Computed properties of Hf2ZnN (R-3m)

Hf2ZnN was built from Ti2ZnN (R-3m) by replacing Ti by Hf.

The geometry is from r2SCAN (VASP, 520 eV cutoff) under symmetry constraints. Single-point runs followed with RPA@r2SCAN (VASP). Values from PBEsol (VASP) and the machine-learned potential PET-OMAD-S follow a separate relaxation.

Computing times, on virtual CPUs of a shared AMD EPYC server
Method | k-points | One run
r2SCAN (VASP) | 15×15×15 | not given
r2SCAN (GPAW) | 15×15×15 | 22 min on 8 CPUs
PBEsol (VASP) | 15×15×15 | not given
MS0 (VASP) | 15×15×15 | not given
SCAN (VASP) | 15×15×15 | not given
RPA@r2SCAN (VASP) | n/a | not given
PET-OMAD-S | n/a | under 1 s on 1 CPU
One run is the wall time to compute the 4-atom cell from scratch, at fixed geometry with those k-points, plus any analysis of its bands, orbitals and charges, which differs between methods. The RPA's time for a cell covers about twenty starts of its program, on the primitive cell and several k-meshes, which count as one run.

The RPA's numerical error is about 5 meV per atom in a crystal with a clear gap and 15 in one without, or at times three times that, so it doesn't resolve smaller differences. The density of states is a broadened average over interpolated bands, and can be 20% or more from the value at the Fermi level itself.

The crystal is trigonal (R-3m). Its primitive cell in JSON:
{"lattice_angstrom": [[0.0, 0.0, -3.2059], [-2.7764, 0.0, -1.6029], [0.9255, 6.872, 1.6029]], "species": ["N", "Hf", "Hf", "Zn"], "fractional": [[0.5, 0.5, 0.5], [0.2272, 0.2272, 0.6817], [0.7728, 0.7728, 0.3183], [0.0, 0.0, 0.0]]}

Property | r2SCAN | PBEsol | RPA@r2SCAN | PET-OMAD-S
Formation energy (eV/atom) | −1.102 | −1.089 | −0.950 | −1.071
Volume per atom (Å³) | 15.29 | 15.07 | n/a | 15.01
Bulk modulus (GPa) | n/a | n/a | n/a | 147
Density of states within 0.4 eV of E_F (states/eV per atom) | 0.36 | 0.42 | n/a | n/a

It has no band gap in r2SCAN, and the states at the Fermi level are mainly Hf d.

At 0 K, PET-OMAD-S finds no imaginary vibration in a supercell of 64 atoms.